Relaxed structures: In2GaAlAs4

In In2GaAlAs4, every As atom was replaced by P or Sb. Each began in the structure of In2GaAlAs4, and the atoms and the lattice relaxed within its symmetry.

In2GaAlAs4 (Pmm2), relaxed in r2SCAN (our DFT code):
{"group": "Pmm2", "cell": {"a": 4.156, "b": 4.161, "c": 11.809}, "sites": [["Al", "1a", 0, 0, 0.0087], ["As", "1b", 0, 0.5, 0.356], ["As", "1b", 0, 0.5, 0.895], ["As", "1c", 0.5, 0, 0.1242], ["As", "1c", 0.5, 0, 0.6252], ["Ga", "1d", 0.5, 0.5, 0.2408], ["In", "1a", 0, 0, 0.491], ["In", "1d", 0.5, 0.5, 0.7592]]}

In2GaAlAs4 (Pmm2), relaxed in LDA (CP2K):
{"group": "Pmm2", "cell": {"a": 4.121, "b": 4.127, "c": 11.681}, "sites": [["Al", "1a", 0, 0, 0.0085], ["As", "1b", 0, 0.5, 0.3563], ["As", "1b", 0, 0.5, 0.8948], ["As", "1c", 0.5, 0, 0.1241], ["As", "1c", 0.5, 0, 0.6252], ["Ga", "1d", 0.5, 0.5, 0.2409], ["In", "1a", 0, 0, 0.4911], ["In", "1d", 0.5, 0.5, 0.759]]}

In2GaAlP4 (Pmm2), relaxed in r2SCAN (our DFT code):
{"group": "Pmm2", "cell": {"a": 4.01, "b": 4.015, "c": 11.409}, "sites": [["Al", "1a", 0, 0, 0.0093], ["Ga", "1d", 0.5, 0.5, 0.2404], ["In", "1a", 0, 0, 0.4903], ["In", "1d", 0.5, 0.5, 0.7596], ["P", "1b", 0, 0.5, 0.3548], ["P", "1b", 0, 0.5, 0.896], ["P", "1c", 0.5, 0, 0.1245], ["P", "1c", 0.5, 0, 0.6251]]}

In2GaAlP4 (Pmm2), relaxed in PBEsol (VASP):
{"group": "Pmm2", "cell": {"a": 3.998, "b": 4.004, "c": 11.353}, "sites": [["Al", "1a", 0, 0, 0.0092], ["Ga", "1d", 0.5, 0.5, 0.2406], ["In", "1a", 0, 0, 0.4904], ["In", "1d", 0.5, 0.5, 0.7593], ["P", "1b", 0, 0.5, 0.3551], ["P", "1b", 0, 0.5, 0.8955], ["P", "1c", 0.5, 0, 0.1248], ["P", "1c", 0.5, 0, 0.6251]]}

In2GaAlP4 (Pmm2), relaxed in LDA (CP2K):
{"group": "Pmm2", "cell": {"a": 3.971, "b": 3.977, "c": 11.279}, "sites": [["Al", "1a", 0, 0, 0.0091], ["Ga", "1d", 0.5, 0.5, 0.2405], ["In", "1a", 0, 0, 0.4905], ["In", "1d", 0.5, 0.5, 0.7594], ["P", "1b", 0, 0.5, 0.3551], ["P", "1b", 0, 0.5, 0.8958], ["P", "1c", 0.5, 0, 0.1245], ["P", "1c", 0.5, 0, 0.6251]]}

In2GaAlSb4 (Pmm2), relaxed in r2SCAN (our DFT code):
{"group": "Pmm2", "cell": {"a": 4.495, "b": 4.5, "c": 12.688}, "sites": [["Al", "1a", 0, 0, 0.0077], ["Ga", "1d", 0.5, 0.5, 0.2426], ["In", "1a", 0, 0, 0.492], ["In", "1d", 0.5, 0.5, 0.7573], ["Sb", "1b", 0, 0.5, 0.3587], ["Sb", "1b", 0, 0.5, 0.8914], ["Sb", "1c", 0.5, 0, 0.1254], ["Sb", "1c", 0.5, 0, 0.6248]]}

In2GaAlSb4 (Pmm2), relaxed in PBEsol (VASP):
{"group": "Pmm2", "cell": {"a": 4.485, "b": 4.488, "c": 12.606}, "sites": [["Al", "1a", 0, 0, 0.0077], ["Ga", "1d", 0.5, 0.5, 0.2429], ["In", "1a", 0, 0, 0.4921], ["In", "1d", 0.5, 0.5, 0.7571], ["Sb", "1b", 0, 0.5, 0.3589], ["Sb", "1b", 0, 0.5, 0.8908], ["Sb", "1c", 0.5, 0, 0.1258], ["Sb", "1c", 0.5, 0, 0.6247]]}

In2GaAlSb4 (Pmm2), relaxed in LDA (CP2K):
{"group": "Pmm2", "cell": {"a": 4.44, "b": 4.446, "c": 12.489}, "sites": [["Al", "1a", 0, 0, 0.0076], ["Ga", "1d", 0.5, 0.5, 0.2427], ["In", "1a", 0, 0, 0.4921], ["In", "1d", 0.5, 0.5, 0.7572], ["Sb", "1b", 0, 0.5, 0.359], ["Sb", "1b", 0, 0.5, 0.8912], ["Sb", "1c", 0.5, 0, 0.1255], ["Sb", "1c", 0.5, 0, 0.6248]]}

In2GaAlP4 (Pmm2), held on the lattice of In2GaAlAs4, relaxed in r2SCAN (our DFT code):
{"group": "Pmm2", "cell": {"a": 4.156, "b": 4.161, "c": 11.809}, "sites": [["Al", "1a", 0, 0, 0.0088], ["Ga", "1d", 0.5, 0.5, 0.2407], ["In", "1a", 0, 0, 0.4909], ["In", "1d", 0.5, 0.5, 0.7592], ["P", "1b", 0, 0.5, 0.356], ["P", "1b", 0, 0.5, 0.8951], ["P", "1c", 0.5, 0, 0.124], ["P", "1c", 0.5, 0, 0.6253]]}

In2GaAlP4 (Pmm2), held on the lattice of In2GaAlAs4, relaxed in PBEsol (VASP):
{"group": "Pmm2", "cell": {"a": 4.153, "b": 4.158, "c": 11.768}, "sites": [["Al", "1a", 0, 0, 0.0086], ["Ga", "1d", 0.5, 0.5, 0.241], ["In", "1a", 0, 0, 0.4911], ["In", "1d", 0.5, 0.5, 0.759], ["P", "1b", 0, 0.5, 0.3564], ["P", "1b", 0, 0.5, 0.8945], ["P", "1c", 0.5, 0, 0.1243], ["P", "1c", 0.5, 0, 0.6252]]}

In2GaAlP4 (Pmm2), held on the lattice of In2GaAlAs4, relaxed in LDA (CP2K):
{"group": "Pmm2", "cell": {"a": 4.121, "b": 4.127, "c": 11.681}, "sites": [["Al", "1a", 0, 0, 0.0086], ["Ga", "1d", 0.5, 0.5, 0.2411], ["In", "1a", 0, 0, 0.4911], ["In", "1d", 0.5, 0.5, 0.7588], ["P", "1b", 0, 0.5, 0.3564], ["P", "1b", 0, 0.5, 0.8946], ["P", "1c", 0.5, 0, 0.1242], ["P", "1c", 0.5, 0, 0.6252]]}
